Computed properties of LaHgPO (P4/nmm)

LaHgPO was modelled from LaZnAsO (P4/nmm) by replacing Zn by Hg, then replacing As by P.

How was it computed?
r2SCAN: meta-GGA DFT (our DFT code), gave the structure
HSE06: hybrid DFT (our DFT code), relaxed for itself
PBEsol: plane-wave DFT (our DFT code), relaxed for itself

Computing times, on virtual CPUs of a shared AMD EPYC server
Method | k-points | One run
r2SCAN (our DFT code) | 9×9×4 | 61 s on 1 CPU
PBEsol (our DFT code) | 9×9×4 | 32 s on 1 CPU
r2SCAN+rVV10 (VASP) | 9×9×4 | not given
SCAN+rVV10 (VASP) | 9×9×4 | not given
DD-RSH-CAM (VASP) | 5×5×3 | not given
HSE06 (our DFT code) | 9×9×4 | 39 s on 6 CPUs
One run is the wall time to compute the 8-atom cell from scratch, at fixed geometry with those k-points, plus any analysis of its bands, orbitals and charges, which differs between methods. One run of DD-RSH-CAM (VASP) leaves out the run for its permittivity.

A machine-learned potential finds that this structure, once disturbed, distorts and gains at least 26 meV per atom. Spin-orbit coupling is left out of the properties listed below, though the crystal holds Hg. The formation energy's elemental references include orthorhombic P.

Where are the atoms?
The crystal is tetragonal (P4/nmm). Its primitive cell in extended XYZ format, in Å:
8
Lattice="4.2031 0 0 0 4.2031 0 0 0 9.0497" pbc="T T T"
O 0 0 4.525
O 2.102 2.102 4.525
Hg 0 0 0
Hg 2.102 2.102 0
P 2.102 0 7.316
P 0 2.102 1.733
La 2.102 0 3.355
La 0 2.102 5.695

What is known of its stability?
At 0 K, r2SCAN finds no imaginary vibration at the zone centre.

What does the calculation predict?
Property | Method and value
Band gap (eV) | r2SCAN gives 0.51, HSE06 gives 1.01, PBEsol gives 0.23
Formation energy (eV/atom) | r2SCAN gives −1.783, HSE06 gives −1.714, PBEsol gives −1.679
Volume per atom (Å³) | r2SCAN gives 19.98, HSE06 gives 19.90, PBEsol gives 19.12
Bulk modulus (GPa) | HSE06 gives 72, PBEsol gives 76
Harmonic-mean electron mass (m_e) | r2SCAN gives 0.245, HSE06 gives 0.243
Harmonic-mean hole mass (m_e) | r2SCAN gives 0.36, HSE06 gives 0.36

In r2SCAN the gap is direct; the valence edge is mainly P p; the conduction edge is mainly Hg s.